TlCdInI2Br4 (C2)

This crystal was built from TlCdInBr6 (P312) by replacing 33.3% of the Br by I in an ordered pattern.

HSE06: hybrid DFT, gave the structure
r2SCAN: meta-GGA DFT, relaxed for itself
MACE-MPA-0: machine-learned potential, relaxed for itself

Computing times, on virtual CPUs of a shared AMD EPYC server
Method | k-points | One run
HSE06 | 3×3×3 | 69 s on 2 CPUs
r2SCAN | 4×4×3 | 85 s on 1 CPU
MACE-MPA-0 | n/a | under 1 s on 1 CPU
One run is the wall time to compute the 9-atom cell from scratch, at fixed geometry with those k-points, plus any analysis of its bands, orbitals and charges, which differs between methods. Semilocal runs correct the energies, forces and stresses of HSE06 for a coarse k-mesh, and a single run's time leaves them out.

Spin-orbit coupling is left out of the properties listed below, though the crystal holds I and Tl. The formation energy's elemental references include the Br2 molecule and the I2 molecule.

Property | HSE06 | r2SCAN | MACE-MPA-0
Band gap (eV) | 3.09 | 2.45 | n/a
Formation energy (eV/atom) | −0.936 | −1.040 | −0.930
Volume per atom (Å³) | 38.25 | 37.28 | 39.29
Bulk modulus (GPa) | n/a | n/a | 14
Harmonic-mean electron mass (m_e) | n/a | 0.819 | n/a
Harmonic-mean hole mass (m_e) | n/a | 0.88 | n/a

In HSE06 the gap is nearly direct.

At 0 K, HSE06 finds no imaginary vibration at the zone centre, though PBEsol in a DFT program finds a vibration that is very soft or unstable.

The crystal is monoclinic (C2). Its primitive cell in JSON:
{"lattice_angstrom": [[7.3666, 0.0, 0.2348], [-3.6833, 6.2004, -0.1174], [0.2328, 0.0, 7.5444]], "species": ["Br", "Br", "Br", "Br", "I", "I", "Cd", "In", "Tl"], "fractional": [[0.3623, 0.0173, 0.7028], [0.6274, 0.6355, 0.7001], [0.0081, 0.6355, 0.2999], [0.6549, 0.0173, 0.2972], [0.9793, 0.3676, 0.7377], [0.3883, 0.3676, 0.2623], [0.3366, 0.6732, 0.5], [0.6705, 0.3411, 0.5], [0.9726, 0.9452, 0.0]]}